Relaxed structures: Cs2Sr2AsBi

In Cs2Sr2AsBi, one Bi atom in 4 was replaced by Ge, Sn or Te. All runs used one cell of 24 atoms, in which the atoms and the lattice relaxed.

Cs2Sr2AsBi (P4mm), relaxed in r2SCAN+D3(BJ) (our DFT code):
{"group": "P4mm", "cell": {"a": 5.574, "c": 8.653}, "sites": [["As", "1b", 0.5, 0.5, 0.1847], ["Bi", "1a", 0, 0, 0.5685], ["Cs", "1a", 0, 0, 0.9999], ["Cs", "1b", 0.5, 0.5, 0.7489], ["Sr", "2c", 0, 0.5, 0.3533]]}

Cs2Sr2AsBi (P4mm), relaxed in SCAN0 (VASP):
{"group": "P4mm", "cell": {"a": 5.592, "c": 8.633}, "sites": [["As", "1b", 0.5, 0.5, 0.1869], ["Bi", "1a", 0, 0, 0.5658], ["Cs", "1a", 0, 0, 0.9989], ["Cs", "1b", 0.5, 0.5, 0.7494], ["Sr", "2c", 0, 0.5, 0.3538]]}

Ge substituting for Bi in Cs2Sr2AsBi (P4mm), 1 in 4, spin-polarized, relaxed in r2SCAN (our DFT code):
{"group": "I4mm", "cell": {"a": 11.176, "c": 17.41}, "sites": [["As", "8c", 0.2492, 0.2492, 0.4067], ["Bi", "2a", 0, 0, 0.7163], ["Bi", "4b", 0, 0.5, 0.2152], ["Cs", "2a", 0, 0, 0.0096], ["Cs", "2a", 0, 0, 0.4993], ["Cs", "4b", 0, 0.5, 0.4982], ["Cs", "8c", 0.2472, 0.2472, 0.6248], ["Ge", "2a", 0, 0, 0.2248], ["Sr", "8d", 0, 0.245, 0.321], ["Sr", "8d", 0, 0.2502, 0.824]]}

Ge substituting for Bi in Cs2Sr2AsBi (P4mm), 1 in 4, spin-polarized, relaxed in PBEsol (our DFT code):
{"group": "I4mm", "cell": {"a": 11.014, "c": 17.133}, "sites": [["As", "8c", 0.2491, 0.2491, 0.4085], ["Bi", "2a", 0, 0, 0.7145], ["Bi", "4b", 0, 0.5, 0.2133], ["Cs", "2a", 0, 0, 0.0095], ["Cs", "2a", 0, 0, 0.4986], ["Cs", "4b", 0, 0.5, 0.4974], ["Cs", "8c", 0.2473, 0.2473, 0.6253], ["Ge", "2a", 0, 0, 0.2222], ["Sr", "8d", 0, 0.2445, 0.3208], ["Sr", "8d", 0, 0.2502, 0.8245]]}

Ge substituting for Bi in Cs2Sr2AsBi (P4mm), 1 in 4, spin-polarized, relaxed in r2SCAN+D3(BJ) (our DFT code):
{"group": "I4mm", "cell": {"a": 11.078, "c": 17.288}, "sites": [["As", "8c", 0.2492, 0.2492, 0.4082], ["Bi", "2a", 0, 0, 0.7154], ["Bi", "4b", 0, 0.5, 0.2142], ["Cs", "2a", 0, 0, 0.0094], ["Cs", "2a", 0, 0, 0.4992], ["Cs", "4b", 0, 0.5, 0.4979], ["Cs", "8c", 0.2477, 0.2477, 0.6244], ["Ge", "2a", 0, 0, 0.2235], ["Sr", "8d", 0, 0.2448, 0.3209], ["Sr", "8d", 0, 0.2502, 0.8242]]}

Ge substituting for Bi in Cs2Sr2AsBi (P4mm), 1 in 4, spin-polarized, relaxed in HSE06 (our DFT code):
{"group": "I4mm", "cell": {"a": 11.199, "c": 17.414}, "sites": [["As", "8c", 0.2493, 0.2493, 0.4065], ["Bi", "2a", 0, 0, 0.7161], ["Bi", "4b", 0, 0.5, 0.2151], ["Cs", "2a", 0, 0, 0.0088], ["Cs", "2a", 0, 0, 0.4993], ["Cs", "4b", 0, 0.5, 0.4984], ["Cs", "8c", 0.2469, 0.2469, 0.6256], ["Ge", "2a", 0, 0, 0.2249], ["Sr", "8d", 0, 0.2455, 0.321], ["Sr", "8d", 0, 0.2502, 0.8237]]}

Sn substituting for Bi in Cs2Sr2AsBi (P4mm), 1 in 4, spin-polarized, relaxed in r2SCAN (our DFT code):
{"group": "I4mm", "cell": {"a": 11.204, "c": 17.589}, "sites": [["As", "8c", 0.2498, 0.2498, 0.9067], ["Bi", "2a", 0, 0, 0.7167], ["Bi", "4b", 0, 0.5, 0.2166], ["Cs", "2a", 0, 0, 0.5011], ["Cs", "2a", 0, 0, 0.9984], ["Cs", "4b", 0, 0.5, 0.0008], ["Cs", "8c", 0.2487, 0.2487, 0.6249], ["Sn", "2a", 0, 0, 0.2147], ["Sr", "8d", 0, 0.2487, 0.3243], ["Sr", "8d", 0, 0.2501, 0.8233]]}

Sn substituting for Bi in Cs2Sr2AsBi (P4mm), 1 in 4, spin-polarized, relaxed in PBEsol (our DFT code):
{"group": "I4mm", "cell": {"a": 11.038, "c": 17.313}, "sites": [["As", "8c", 0.2498, 0.2498, 0.9085], ["Bi", "2a", 0, 0, 0.7147], ["Bi", "4b", 0, 0.5, 0.2145], ["Cs", "2a", 0, 0, 0.5003], ["Cs", "2a", 0, 0, 0.9986], ["Cs", "4b", 0, 0.5, 0], ["Cs", "8c", 0.2487, 0.2487, 0.6254], ["Sn", "2a", 0, 0, 0.2127], ["Sr", "8d", 0, 0.2482, 0.3242], ["Sr", "8d", 0, 0.2501, 0.8237]]}

Sn substituting for Bi in Cs2Sr2AsBi (P4mm), 1 in 4, spin-polarized, relaxed in r2SCAN+D3(BJ) (our DFT code):
{"group": "I4mm", "cell": {"a": 11.107, "c": 17.465}, "sites": [["As", "8c", 0.2498, 0.2498, 0.9082], ["Bi", "2a", 0, 0, 0.7158], ["Bi", "4b", 0, 0.5, 0.2156], ["Cs", "2a", 0, 0, 0.5008], ["Cs", "2a", 0, 0, 0.9983], ["Cs", "4b", 0, 0.5, 0.0006], ["Cs", "8c", 0.2487, 0.2487, 0.6244], ["Sn", "2a", 0, 0, 0.2138], ["Sr", "8d", 0, 0.2486, 0.3243], ["Sr", "8d", 0, 0.2501, 0.8235]]}

Sn substituting for Bi in Cs2Sr2AsBi (P4mm), 1 in 4, spin-polarized, relaxed in SCAN0 (VASP):
{"group": "I4mm", "cell": {"a": 11.146, "c": 17.43}, "sites": [["As", "8c", 0.2498, 0.2498, 0.9069], ["Bi", "2a", 0, 0, 0.7169], ["Bi", "4b", 0, 0.5, 0.2171], ["Cs", "2a", 0, 0, 0.5014], ["Cs", "2a", 0, 0, 0.9978], ["Cs", "4b", 0, 0.5, 0.0012], ["Cs", "8c", 0.2492, 0.2492, 0.6247], ["Sn", "2a", 0, 0, 0.2139], ["Sr", "8d", 0, 0.249, 0.3244], ["Sr", "8d", 0, 0.2501, 0.823]]}

Te substituting for Bi in Cs2Sr2AsBi (P4mm), 1 in 4, relaxed in r2SCAN (our DFT code):
{"group": "I4mm", "cell": {"a": 11.215, "c": 17.544}, "sites": [["As", "8c", 0.2483, 0.2483, 0.4057], ["Bi", "2a", 0, 0, 0.7158], ["Bi", "4b", 0, 0.5, 0.2157], ["Cs", "2a", 0, 0, 0.0046], ["Cs", "2a", 0, 0, 0.5012], ["Cs", "4b", 0, 0.5, 0.0016], ["Cs", "8c", 0.2447, 0.2447, 0.6232], ["Sr", "8d", 0, 0.2494, 0.8229], ["Sr", "8d", 0, 0.2534, 0.324], ["Te", "2a", 0, 0, 0.223]]}

Te substituting for Bi in Cs2Sr2AsBi (P4mm), 1 in 4, relaxed in PBEsol (our DFT code):
{"group": "I4mm", "cell": {"a": 11.064, "c": 17.241}, "sites": [["As", "8c", 0.2484, 0.2484, 0.4075], ["Bi", "2a", 0, 0, 0.7142], ["Bi", "4b", 0, 0.5, 0.2139], ["Cs", "2a", 0, 0, 0.004], ["Cs", "2a", 0, 0, 0.5004], ["Cs", "4b", 0, 0.5, 0.0007], ["Cs", "8c", 0.2446, 0.2446, 0.6239], ["Sr", "8d", 0, 0.2496, 0.8231], ["Sr", "8d", 0, 0.2531, 0.324], ["Te", "2a", 0, 0, 0.2214]]}

Te substituting for Bi in Cs2Sr2AsBi (P4mm), 1 in 4, relaxed in r2SCAN+D3(BJ) (our DFT code):
{"group": "I4mm", "cell": {"a": 11.116, "c": 17.428}, "sites": [["As", "8c", 0.2484, 0.2484, 0.4072], ["Bi", "2a", 0, 0, 0.7148], ["Bi", "4b", 0, 0.5, 0.2149], ["Cs", "2a", 0, 0, 0.004], ["Cs", "2a", 0, 0, 0.5012], ["Cs", "4b", 0, 0.5, 0.0012], ["Cs", "8c", 0.2455, 0.2455, 0.6228], ["Sr", "8d", 0, 0.2493, 0.823], ["Sr", "8d", 0, 0.2532, 0.3243], ["Te", "2a", 0, 0, 0.2214]]}

Te substituting for Bi in Cs2Sr2AsBi (P4mm), 1 in 4, relaxed in HSE06 (our DFT code):
{"group": "I4mm", "cell": {"a": 11.238, "c": 17.542}, "sites": [["As", "8c", 0.2482, 0.2482, 0.4055], ["Bi", "2a", 0, 0, 0.7157], ["Bi", "4b", 0, 0.5, 0.2155], ["Cs", "2a", 0, 0, 0.0048], ["Cs", "2a", 0, 0, 0.5008], ["Cs", "4b", 0, 0.5, 0.0015], ["Cs", "8c", 0.2437, 0.2437, 0.624], ["Sr", "8d", 0, 0.2495, 0.8228], ["Sr", "8d", 0, 0.2534, 0.3237], ["Te", "2a", 0, 0, 0.2234]]}
